Relaxed structures: GeSnSTe

Hydrostatic pressure was applied to GeSnSTe. The atoms and the lattice relaxed at each pressure.

GeSnSTe (P4/mmm), unstable to distortion according to a learned potential, relaxed in vdW-DF-C09 (SIESTA):
{"group": "P4/mmm", "cell": {"a": 4.241, "c": 5.851}, "sites": [["Ge", "1a", 0, 0, 0], ["S", "1c", 0.5, 0.5, 0], ["Sn", "1d", 0.5, 0.5, 0.5], ["Te", "1b", 0, 0, 0.5]]}

GeSnSTe (P4/mmm), at 2 GPa, relaxed in PBE (Quantum ESPRESSO):
{"group": "P4/mmm", "cell": {"a": 4.222, "c": 5.812}, "sites": [["Ge", "1a", 0, 0, 0], ["S", "1c", 0.5, 0.5, 0], ["Sn", "1d", 0.5, 0.5, 0.5], ["Te", "1b", 0, 0, 0.5]]}

GeSnSTe (P4/mmm), at 2 GPa, relaxed in vdW-DF-C09 (SIESTA):
{"group": "P4/mmm", "cell": {"a": 4.191, "c": 5.783}, "sites": [["Ge", "1a", 0, 0, 0], ["S", "1c", 0.5, 0.5, 0], ["Sn", "1d", 0.5, 0.5, 0.5], ["Te", "1b", 0, 0, 0.5]]}

GeSnSTe (P4/mmm), at 4 GPa, relaxed in PBE (Quantum ESPRESSO):
{"group": "P4/mmm", "cell": {"a": 4.175, "c": 5.753}, "sites": [["Ge", "1a", 0, 0, 0], ["S", "1c", 0.5, 0.5, 0], ["Sn", "1d", 0.5, 0.5, 0.5], ["Te", "1b", 0, 0, 0.5]]}

GeSnSTe (P4/mmm), at 4 GPa, relaxed in vdW-DF-C09 (SIESTA):
{"group": "P4/mmm", "cell": {"a": 4.149, "c": 5.733}, "sites": [["Ge", "1a", 0, 0, 0], ["S", "1c", 0.5, 0.5, 0], ["Sn", "1d", 0.5, 0.5, 0.5], ["Te", "1b", 0, 0, 0.5]]}

GeSnSTe (P4/mmm), at 8 GPa, relaxed in r2SCAN (VASP):
{"group": "P4/mmm", "cell": {"a": 4.08, "c": 5.622}, "sites": [["Ge", "1a", 0, 0, 0], ["S", "1c", 0.5, 0.5, 0], ["Sn", "1d", 0.5, 0.5, 0.5], ["Te", "1b", 0, 0, 0.5]]}

GeSnSTe (P4/mmm), at 8 GPa, relaxed in PBE (Quantum ESPRESSO):
{"group": "P4/mmm", "cell": {"a": 4.097, "c": 5.653}, "sites": [["Ge", "1a", 0, 0, 0], ["S", "1c", 0.5, 0.5, 0], ["Sn", "1d", 0.5, 0.5, 0.5], ["Te", "1b", 0, 0, 0.5]]}

GeSnSTe (P4/mmm), at 8 GPa, relaxed in vdW-DF-C09 (SIESTA):
{"group": "P4/mmm", "cell": {"a": 4.078, "c": 5.638}, "sites": [["Ge", "1a", 0, 0, 0], ["S", "1c", 0.5, 0.5, 0], ["Sn", "1d", 0.5, 0.5, 0.5], ["Te", "1b", 0, 0, 0.5]]}
